Relaxed structures: Sc4TiIn5

Films of Sc4TiIn5 were cut with (110) or (101) faces. Each has the bulk's composition, and bare surfaces. Indices refer to the conventional cell of the ordered crystal (P4/mmm). On the tetragonal axes of the simpler crystal in which Sc and Ti aren't told apart, (110) is of the type {110} and (101) is of the type {501}. The in-plane lattice was held at the bulk's, and all atoms relaxed.

Sc4TiIn5 (P4/mmm), spin-polarized, relaxed in PBEsol:
{"group": "P4/mmm", "cell": {"a": 3.121, "c": 21.412}, "sites": [["In", "1d", 0.5, 0.5, 0.5], ["In", "2h", 0.5, 0.5, 0.0928], ["In", "2h", 0.5, 0.5, 0.2963], ["Sc", "2g", 0, 0, 0.1941], ["Sc", "2g", 0, 0, 0.398], ["Ti", "1a", 0, 0, 0]]}

The (110) surface of Sc4TiIn5 (P4/mmm), 8.8 Å film, spin-polarized, relaxed in r2SCAN:
40
Lattice="21.7692 0 0 0 4.4508 0 0 0 19.621" pbc="T T F"
In 6.497 0 6.378
In 10.885 0 6.397
In 15.272 0 6.378
Sc 4.266 2.225 6.41
Sc 8.706 2.225 6.368
Sc 13.063 2.225 6.368
Sc 17.503 2.225 6.41
In 2.051 0 6.49
In 19.718 0 6.49
Ti 0 2.225 6.865
In 6.524 2.225 8.56
In 10.885 2.225 8.583
In 15.245 2.225 8.56
Ti 0 0 8.749
Sc 4.376 0 8.705
Sc 8.7 0 8.697
Sc 13.069 0 8.697
Sc 17.393 0 8.705
In 2.165 2.225 8.72
In 19.604 2.225 8.72
In 2.165 0 10.901
In 19.604 0 10.901
Ti 0 2.225 10.872
Sc 4.376 2.225 10.916
Sc 8.7 2.225 10.924
Sc 13.069 2.225 10.924
Sc 17.393 2.225 10.916
In 10.885 0 11.038
In 6.524 0 11.061
In 15.245 0 11.061
Ti 0 0 12.756
In 2.051 2.225 13.131
In 19.718 2.225 13.131
Sc 4.266 0 13.211
Sc 17.503 0 13.211
In 6.497 2.225 13.243
In 10.885 2.225 13.224
In 15.272 2.225 13.243
Sc 8.706 0 13.253
Sc 13.063 0 13.253

The (110) surface of Sc4TiIn5 (P4/mmm), 8.8 Å film, spin-polarized, relaxed in PBEsol:
40
Lattice="21.412 0 0 0 4.414 0 0 0 19.621" pbc="T T F"
In 6.369 0 6.42
In 10.706 0 6.449
In 15.043 0 6.42
Sc 4.169 2.207 6.436
Sc 8.549 2.207 6.419
Sc 12.863 2.207 6.419
Sc 17.243 2.207 6.436
In 1.972 0 6.522
In 19.44 0 6.522
Ti 0 2.207 6.888
In 6.396 2.207 8.604
In 10.706 2.207 8.626
In 15.016 2.207 8.604
Sc 4.272 0 8.71
Sc 8.539 0 8.704
Sc 12.873 0 8.704
Sc 17.14 0 8.71
In 2.113 2.207 8.732
In 19.299 2.207 8.732
Ti 0 0 8.813
Ti 0 2.207 10.808
In 2.113 0 10.889
In 19.299 0 10.889
Sc 4.272 2.207 10.911
Sc 8.539 2.207 10.917
Sc 12.873 2.207 10.917
Sc 17.14 2.207 10.911
In 6.396 0 11.017
In 10.706 0 10.995
In 15.016 0 11.017
Ti 0 0 12.733
In 1.972 2.207 13.099
In 19.44 2.207 13.099
Sc 4.169 0 13.185
Sc 8.549 0 13.202
Sc 12.863 0 13.202
Sc 17.243 0 13.185
In 6.369 2.207 13.201
In 10.706 2.207 13.172
In 15.043 2.207 13.201

The (101) surface of Sc4TiIn5 (P4/mmm), 9.3 Å film, spin-polarized, relaxed in r2SCAN (doubtful):
30
Lattice="21.9955 0 0 0 3.1472 0 0 0 21.6926" pbc="T T F"
Sc 12.875 0 6.535
In 1.552 1.574 6.703
Sc 17.243 0 7.115
In 6.17 1.574 7.116
In 10.529 1.574 7.627
Ti 21.56 0 8.141
In 14.879 1.574 8.116
Sc 3.765 0 8.237
In 19.2 1.574 8.848
Sc 8.19 0 8.853
Sc 12.533 0 9.631
In 1.462 1.574 9.775
Sc 16.696 0 10.145
In 5.763 1.574 10.135
Ti 21.08 0 10.846
In 10.082 1.574 10.846
Sc 3.469 0 11.547
In 14.402 1.574 11.557
In 18.703 1.574 11.918
Sc 7.631 0 12.062
Sc 11.975 0 12.84
In 0.965 1.574 12.845
Sc 16.4 0 13.455
Ti 20.601 0 13.551
In 5.286 1.574 13.576
In 9.636 1.574 14.066
Sc 2.922 0 14.577
In 13.995 1.574 14.577
In 18.613 1.574 14.989
Sc 7.29 0 15.157

The (101) surface of Sc4TiIn5 (P4/mmm), 9.3 Å film, spin-polarized, relaxed in PBEsol:
30
Lattice="21.6382 0 0 0 3.1212 0 0 0 21.6926" pbc="T T F"
Sc 12.662 0 6.567
In 1.532 1.561 6.744
In 6.092 1.561 7.139
Sc 17.004 0 7.179
In 10.343 1.561 7.628
In 14.643 1.561 8.146
Ti 21.216 0 8.17
Sc 3.723 0 8.285
Sc 8.058 0 8.896
In 18.902 1.561 8.895
Sc 12.316 0 9.622
In 1.437 1.561 9.778
Sc 16.43 0 10.151
In 5.673 1.561 10.166
Ti 20.738 0 10.846
In 9.919 1.561 10.846
Sc 3.407 0 11.541
In 14.165 1.561 11.526
In 18.4 1.561 11.915
Sc 7.521 0 12.07
Sc 11.78 0 12.797
In 0.935 1.561 12.798
Sc 16.114 0 13.407
Ti 20.26 0 13.523
In 5.195 1.561 13.547
In 9.495 1.561 14.065
Sc 2.834 0 14.513
In 13.746 1.561 14.553
In 18.306 1.561 14.948
Sc 7.175 0 15.126
